Crystal record: TiMoRuPt (Pmmm)

This crystal was derived from NbMoRuPt (Pmmm) by replacing Nb by Ti.

How was it computed?
Our DFT code relaxed the cell in r2SCAN, with our DFT code's soft PAW datasets, plane waves to 500 eV, Gaussian smearing of 0.1 eV. A copy was also relaxed with PBEsol (our DFT code).

Computing times, on virtual CPUs of a shared Intel Xeon server
Method | k-points | One run
r2SCAN (our DFT code) | 10×10×10 | 1.7 min on 1 CPU
PBEsol (our DFT code) | 10×10×10 | 73 s on 1 CPU
r2SCAN+SOC (our DFT code) | 10×10×10 | 2.2 min on 2 CPUs
OFR2 (VASP) | 10×10×10 | not given
HSE06 (our DFT code) | 8×8×8 | 57 s on 4 CPUs
HSE12s+SOC (our DFT code) | 8×8×8 | 5.5 min on 12 CPUs
One run is the wall time to compute the 4-atom cell from scratch, at fixed geometry with those k-points, plus any analysis of its bands, orbitals and charges, which differs between methods.

The plasma energy is the unscreened one, from the bands' slopes on the Fermi surface, which was sampled on a fine grid of its own, and not on the k-mesh. It is not the plasmon's energy, which is shifted by transitions between bands. Among metals that have been measured, Drude fits to optical data mostly come within 10% of such values for simple and noble metals. They are up to about 40% lower for transition metals and their compounds, and lower still for strongly correlated ones. The mean over directions is a root mean square. Spin-orbit coupling can matter with Pt: in tests on metals with 5d elements, it lowered the plasma energy by 5% typically and 17% at most. The product ρλ of resistivity and mean free path follows from the Fermi surface alone, which was sampled on a fine grid of its own, and not on the k-mesh. It assumes one mean free path λ for all electrons, and gives neither ρ nor λ by itself. The smaller it is, the less resistivity a thin film's or wire's surfaces add. As a guide to real films it is rough: among metals that have been measured, fits to resistivity against thickness match it for some, and are larger for most, at times tenfold. The mean over directions is a harmonic one. Spin-orbit coupling can matter with Pt: in tests on W and Pt, it raised ρλ by 10 to 25%.

What does the calculation predict?
Property | Method and value
Formation energy (eV/atom) | r2SCAN gives −0.432, PBEsol gives −0.412
Volume per atom (Å³) | r2SCAN gives 14.87, PBEsol gives 14.60
Drude plasma energy (mean over directions), in eV | r2SCAN gives 6.75, PBEsol gives 6.80
Resistivity times mean free path, ρλ (mean over directions), in 10⁻¹⁶ Ω m² | r2SCAN gives 6.09, PBEsol gives 5.92

It has no band gap in r2SCAN, and the states at the Fermi level are mainly Mo d, Ti d and Ru d. It has none in HSE06 or HSE12s+SOC either.

What is known of its stability?
At 0 K, PBEsol finds no imaginary vibration at the zone centre, though the machine-learned potential PET-MAD-S 1.6 finds it unstable, with imaginary vibration in a supercell of 32 atoms (down to 70i cm⁻¹).

Where are the atoms?
The crystal is orthorhombic (Pmmm). Its primitive cell in extended XYZ format, in Å:
4
Lattice="3.803 0 0 0 3.8275 0 0 0 4.0859" pbc="T T T"
Ti 0 0 0
Mo 0 1.914 2.043
Ru 1.902 0 2.043
Pt 1.902 1.914 0